Relaxed structures: Ag3Sb

Biaxial strain was applied to Ag3Sb in the (001) plane. Positive strain is tensile. The atoms and the rest of the lattice relaxed, so that the only stress is the imposed one.

Ag3Sb (Pmm2), relaxed in r2SCAN (VASP):
{"group": "Pmm2", "cell": {"a": 3.234, "b": 4.709, "c": 5.177}, "sites": [["Ag", "1b", 0, 0.5, 0.3512], ["Ag", "1c", 0.5, 0, 0.4983], ["Ag", "1d", 0.5, 0.5, 0.8235], ["Sb", "1a", 0, 0, 0.007]]}

Ag3Sb (Pmm2), +0.5% biaxial strain in the (001) plane, relaxed in r2SCAN (VASP):
{"group": "Pmm2", "cell": {"a": 3.252, "b": 4.73, "c": 5.143}, "sites": [["Ag", "1b", 0, 0.5, 0.3512], ["Ag", "1c", 0.5, 0, 0.498], ["Ag", "1d", 0.5, 0.5, 0.8248], ["Sb", "1a", 0, 0, 0.006]]}

Ag3Sb (Pmm2), +0.5% biaxial strain in the (001) plane, relaxed in PBEsol (VASP):
{"group": "Pmm2", "cell": {"a": 3.205, "b": 4.699, "c": 5.031}, "sites": [["Ag", "1b", 0, 0.5, 0.3501], ["Ag", "1c", 0.5, 0, 0.4972], ["Ag", "1d", 0.5, 0.5, 0.8311], ["Sb", "1a", 0, 0, 0.0017]]}

Ag3Sb (Pmm2), +1% biaxial strain in the (001) plane, relaxed in r2SCAN (VASP):
{"group": "Pmm2", "cell": {"a": 3.268, "b": 4.754, "c": 5.107}, "sites": [["Ag", "1b", 0, 0.5, 0.351], ["Ag", "1c", 0.5, 0, 0.4977], ["Ag", "1d", 0.5, 0.5, 0.8264], ["Sb", "1a", 0, 0, 0.0049]]}

Ag3Sb (Pmm2), +1% biaxial strain in the (001) plane, relaxed in PBEsol (VASP):
{"group": "Pmm2", "cell": {"a": 3.221, "b": 4.722, "c": 4.998}, "sites": [["Ag", "1b", 0, 0.5, 0.3505], ["Ag", "1c", 0.5, 0, 0.4965], ["Ag", "1d", 0.5, 0.5, 0.8327], ["Sb", "1a", 0, 0, 0.0003]]}

Ag3Sb (Pmm2), +1.5% biaxial strain in the (001) plane, relaxed in r2SCAN (VASP):
{"group": "Pmm2", "cell": {"a": 3.284, "b": 4.777, "c": 5.071}, "sites": [["Ag", "1b", 0, 0.5, 0.3511], ["Ag", "1c", 0.5, 0, 0.4972], ["Ag", "1d", 0.5, 0.5, 0.8281], ["Sb", "1a", 0, 0, 0.0036]]}

Ag3Sb (Pmm2), +1.5% biaxial strain in the (001) plane, relaxed in PBEsol (VASP):
{"group": "Pmm2", "cell": {"a": 3.237, "b": 4.746, "c": 4.966}, "sites": [["Ag", "1b", 0, 0.5, 0.3509], ["Ag", "1c", 0.5, 0, 0.4959], ["Ag", "1d", 0.5, 0.5, 0.8342], ["Sb", "1a", 0, 0, 0.999]]}

Ag3Sb (Pmm2), +1.5% biaxial strain in the (001) plane, other dimensions held, relaxed in r2SCAN (VASP):
{"group": "Pmm2", "cell": {"a": 3.284, "b": 4.777, "c": 5.178}, "sites": [["Ag", "1b", 0, 0.5, 0.3514], ["Ag", "1c", 0.5, 0, 0.4986], ["Ag", "1d", 0.5, 0.5, 0.8227], ["Sb", "1a", 0, 0, 0.0073]]}

Ag3Sb (Pmm2), +1.5% biaxial strain in the (001) plane, other dimensions held, relaxed in PBEsol (VASP):
{"group": "Pmm2", "cell": {"a": 3.237, "b": 4.746, "c": 5.065}, "sites": [["Ag", "1b", 0, 0.5, 0.3505], ["Ag", "1c", 0.5, 0, 0.4973], ["Ag", "1d", 0.5, 0.5, 0.8301], ["Sb", "1a", 0, 0, 0.0021]]}
